Relaxed structures: HfZrGe2O8

In HfZrGe2O8, every Hf atom was replaced by Si, Nb, Sn or Ta. Each began in the structure of HfZrGe2O8, and the atoms and the lattice relaxed within its symmetry.

HfZrGe2O8 (Pmm2), unstable to distortion according to a learned potential, relaxed in PBE+D3(BJ) (VASP):
{"group": "Pmm2", "cell": {"a": 3.359, "b": 3.524, "c": 10.835}, "sites": [["Ge", "1a", 0, 0, 0.9966], ["Ge", "1d", 0.5, 0.5, 0.2548], ["Hf", "1a", 0, 0, 0.4955], ["O", "1b", 0, 0.5, 0.1738], ["O", "1b", 0, 0.5, 0.4087], ["O", "1b", 0, 0.5, 0.6552], ["O", "1b", 0, 0.5, 0.922], ["O", "1c", 0.5, 0, 0.0773], ["O", "1c", 0.5, 0, 0.3296], ["O", "1c", 0.5, 0, 0.5915], ["O", "1c", 0.5, 0, 0.8419], ["Zr", "1d", 0.5, 0.5, 0.7531]]}

SiZrGe2O8 (Pmm2), unstable to distortion according to a learned potential, relaxed in PBE+D3(BJ) (VASP):
{"group": "Pmm2", "cell": {"a": 2.973, "b": 3.599, "c": 12.27}, "sites": [["Ge", "1a", 0, 0, 0.9822], ["Ge", "1d", 0.5, 0.5, 0.2824], ["O", "1b", 0, 0.5, 0.2013], ["O", "1b", 0, 0.5, 0.4181], ["O", "1b", 0, 0.5, 0.6748], ["O", "1b", 0, 0.5, 0.9256], ["O", "1c", 0.5, 0, 0.0634], ["O", "1c", 0.5, 0, 0.3361], ["O", "1c", 0.5, 0, 0.5323], ["O", "1c", 0.5, 0, 0.8469], ["Si", "1a", 0, 0, 0.4624], ["Zr", "1d", 0.5, 0.5, 0.7745]]}
